Relaxed structures: KAu5

In KAu5, every K atom was replaced by Na, Rb or Ba. Each began in the structure of KAu5, and the atoms and the lattice relaxed within its symmetry.

NaAu5 (P6/mmm), relaxed in PBEsol (VASP) (doubtful):
{"group": "P6/mmm", "cell": {"a": 5.533, "c": 4.518}, "sites": [["Au", "2c", "1/3", "2/3", 0], ["Au", "3g", 0, 0.5, 0.5], ["Na", "1a", 0, 0, 0]]}

RbAu5 (P6/mmm), held on the lattice of KAu5, relaxed in PBEsol (VASP) (doubtful):
{"group": "P6/mmm", "cell": {"a": 5.677, "c": 4.467}, "sites": [["Au", "2c", "1/3", "2/3", 0], ["Au", "3g", 0, 0.5, 0.5], ["Rb", "1a", 0, 0, 0]]}
